Relaxed structures from a DFT study of O on S's site in CdS (F-43m)

They can include metastable forms and reference structures, such as a clean host or a free molecule. Learned potentials proposed many of the starting structures, and made any amorphous part.

A periodic cell (Cd27OS26, charge -2), relaxed in DD-RSH-CAM:
54
Lattice="-8.8163 0 8.8163 0 8.8163 8.8163 -8.8163 8.8163 0" pbc="T T T"
Cd -5.87 2.953 2.943
Cd -8.819 5.908 2.939
Cd -11.725 8.823 2.94
S -4.402 4.415 4.411
S -7.324 7.383 4.37
S -10.247 10.31 4.37
Cd -8.819 8.822 5.85
Cd -8.812 2.944 5.911
Cd -11.754 5.881 5.876
Cd -5.9 5.886 5.873
Cd -14.687 8.82 5.899
Cd -11.754 11.736 5.875
S -4.402 7.346 7.343
S -7.345 10.286 7.346
S -10.288 13.232 7.341
S -7.311 4.367 7.385
S -10.277 7.342 7.353
S -13.258 10.309 7.38
Cd -11.719 2.944 8.82
Cd -8.81 5.847 8.817
Cd -14.69 5.909 8.811
Cd -11.781 8.822 8.81
Cd -5.871 8.821 8.812
Cd -8.821 11.771 8.809
Cd -11.751 14.703 8.842
Cd -17.432 9.008 9.011
Cd -14.878 11.557 9.002
S -10.242 4.367 10.318
S -7.344 7.346 10.286
S -13.258 7.383 10.307
O -16.159 10.283 10.285
S -10.285 10.286 10.284
S -4.404 10.287 10.288
S -13.262 13.183 10.252
S -7.343 13.226 10.286
S -10.245 16.202 10.263
Cd -14.887 9.008 11.558
Cd -17.439 11.559 11.567
Cd -11.754 5.886 11.729
Cd -8.818 8.822 11.758
Cd -11.787 11.763 11.752
Cd -14.692 14.665 11.751
S -10.285 7.346 13.227
S -13.258 10.258 13.188
S -7.342 10.287 13.226
S -16.19 13.185 13.184
S -10.28 13.213 13.223
S -13.225 16.16 13.217
Cd -11.752 8.843 14.693
Cd -14.694 11.762 14.661
Cd -17.604 14.702 14.695
S -10.246 10.257 16.201
S -13.222 13.213 16.168
S -16.18 16.202 16.199
